Relaxed structures: Cd2HgSeTe2

Shear strain was applied to Cd2HgSeTe2 between [001] and [010]. The strain is the decrease of the right angle between them, in hundredths of a radian. Indices refer to the conventional cell of the ordered crystal (Cm). Only the atoms relaxed in the strained cells.

Cd2HgSeTe2 (Cm), relaxed in LDA (VASP):
{"group": "Cm", "cell": {"a": 14.786, "b": 4.466, "c": 6.289, "beta": 115.17}, "sites": [["Cd", "2a", 0.1675, 0.5, 0.6886], ["Cd", "2a", 0.3255, 0, 0.3143], ["Hg", "2a", 0.0065, 0, 0.9976], ["Se", "2a", 0.1673, 0, 0.9127], ["Te", "2a", 0.0018, 0.5, 0.2558], ["Te", "2a", 0.3315, 0.5, 0.5811]]}

Cd2HgSeTe2 (Cm), +1.12% shear strain between [001] and [010], relaxed in HSE06 (our DFT code):
6
Lattice="0.0255 4.5502 0 -6.4148 -0.0359 0.0012 3.192 -2.2572 6.8155" pbc="T T T"
Te -1.603 2.275 0.026
Hg -6.362 -0.041 0.09
Se -4.788 -0.024 2.276
Cd -3.329 2.246 2.281
Cd 0.069 -0.005 4.435
Te -1.593 2.275 4.527

Cd2HgSeTe2 (Cm), +1.12% shear strain between [001] and [010], relaxed in PBEsol (our DFT code):
6
Lattice="0.0253 4.5077 0 -6.3457 -0.0355 -0.0001 3.159 -2.2361 6.7511" pbc="T T T"
Te -1.595 2.258 0.024
Hg -6.292 -0.036 0.089
Se -4.731 -0.025 2.256
Cd -3.294 2.222 2.261
Cd 0.07 -0.007 4.391
Te -1.573 2.252 4.48

Cd2HgSeTe2 (Cm), +1.12% shear strain between [001] and [010], relaxed in r2SCAN (our DFT code):
6
Lattice="0.0255 4.5522 0 -6.4038 -0.0359 0 3.1878 -2.2582 6.8165" pbc="T T T"
Te -1.609 2.277 0.027
Hg -6.35 -0.041 0.089
Se -4.774 -0.023 2.28
Cd -3.328 2.247 2.283
Cd 0.072 -0.005 4.433
Te -1.586 2.276 4.521

Cd2HgSeTe2 (Cm), +1.12% shear strain between [001] and [010], relaxed in LDA (VASP):
6
Lattice="0.025 4.4659 0 -6.2889 -0.0352 -0.0006 3.1312 -2.2153 6.6916" pbc="T T T"
Te -1.585 2.235 0.024
Hg -6.233 -0.038 0.086
Se -4.688 -0.024 2.238
Cd -3.265 2.202 2.241
Cd 0.07 -0.006 4.355
Te -1.557 2.233 4.436

Cd2HgSeTe2 (Cm), +2.25% shear strain between [001] and [010], relaxed in HSE06 (our DFT code):
6
Lattice="0.0513 4.5502 0 -6.4148 -0.072 0.0012 3.1791 -2.2391 6.8155" pbc="T T T"
Te -1.591 2.276 0.026
Hg -6.362 -0.082 0.09
Se -4.789 -0.048 2.276
Cd -3.316 2.217 2.281
Cd 0.069 -0.01 4.435
Te -1.581 2.274 4.527

Cd2HgSeTe2 (Cm), +2.25% shear strain between [001] and [010], relaxed in PBEsol (our DFT code):
6
Lattice="0.0507 4.5077 0 -6.3457 -0.0714 -0.0001 3.1462 -2.2182 6.7511" pbc="T T T"
Te -1.583 2.259 0.024
Hg -6.292 -0.077 0.089
Se -4.731 -0.049 2.256
Cd -3.282 2.193 2.261
Cd 0.07 -0.013 4.391
Te -1.56 2.252 4.48

Cd2HgSeTe2 (Cm), +2.25% shear strain between [001] and [010], relaxed in r2SCAN (our DFT code):
6
Lattice="0.0512 4.5522 0 -6.4038 -0.0721 0 3.1749 -2.2401 6.8165" pbc="T T T"
Te -1.596 2.277 0.027
Hg -6.35 -0.083 0.089
Se -4.774 -0.047 2.28
Cd -3.315 2.217 2.283
Cd 0.072 -0.011 4.433
Te -1.574 2.276 4.521

Cd2HgSeTe2 (Cm), +2.25% shear strain between [001] and [010], relaxed in LDA (VASP):
6
Lattice="0.0503 4.4659 0 -6.2889 -0.0707 -0.0006 3.1186 -2.1976 6.6916" pbc="T T T"
Te -1.572 2.237 0.024
Hg -6.233 -0.079 0.086
Se -4.688 -0.047 2.238
Cd -3.252 2.173 2.241
Cd 0.07 -0.012 4.355
Te -1.545 2.232 4.436

Cd2HgSeTe2 (Cm), +3.38% shear strain between [001] and [010], relaxed in HSE06 (our DFT code):
6
Lattice="0.077 4.5502 0 -6.4148 -0.1082 0.0012 3.1663 -2.221 6.8155" pbc="T T T"
Te -1.578 2.276 0.026
Hg -6.362 -0.124 0.09
Se -4.789 -0.071 2.276
Cd -3.303 2.189 2.281
Cd 0.069 -0.016 4.435
Te -1.568 2.273 4.527

Cd2HgSeTe2 (Cm), +3.38% shear strain between [001] and [010], relaxed in PBEsol (our DFT code):
6
Lattice="0.0762 4.5077 0 -6.3457 -0.1072 -0.0001 3.1335 -2.2003 6.7511" pbc="T T T"
Te -1.57 2.26 0.025
Hg -6.292 -0.117 0.089
Se -4.731 -0.072 2.256
Cd -3.269 2.164 2.261
Cd 0.071 -0.019 4.391
Te -1.547 2.251 4.48

Cd2HgSeTe2 (Cm), +3.38% shear strain between [001] and [010], relaxed in r2SCAN (our DFT code):
6
Lattice="0.0769 4.5522 0 -6.4038 -0.1083 0 3.1621 -2.222 6.8165" pbc="T T T"
Te -1.583 2.278 0.027
Hg -6.349 -0.124 0.088
Se -4.774 -0.07 2.28
Cd -3.302 2.188 2.283
Cd 0.072 -0.016 4.433
Te -1.561 2.276 4.521

Cd2HgSeTe2 (Cm), +3.38% shear strain between [001] and [010], relaxed in LDA (VASP):
6
Lattice="0.0755 4.4659 0 -6.2889 -0.1062 -0.0006 3.106 -2.1798 6.6916" pbc="T T T"
Te -1.56 2.238 0.024
Hg -6.234 -0.12 0.086
Se -4.688 -0.07 2.238
Cd -3.239 2.144 2.241
Cd 0.07 -0.018 4.355
Te -1.532 2.232 4.436
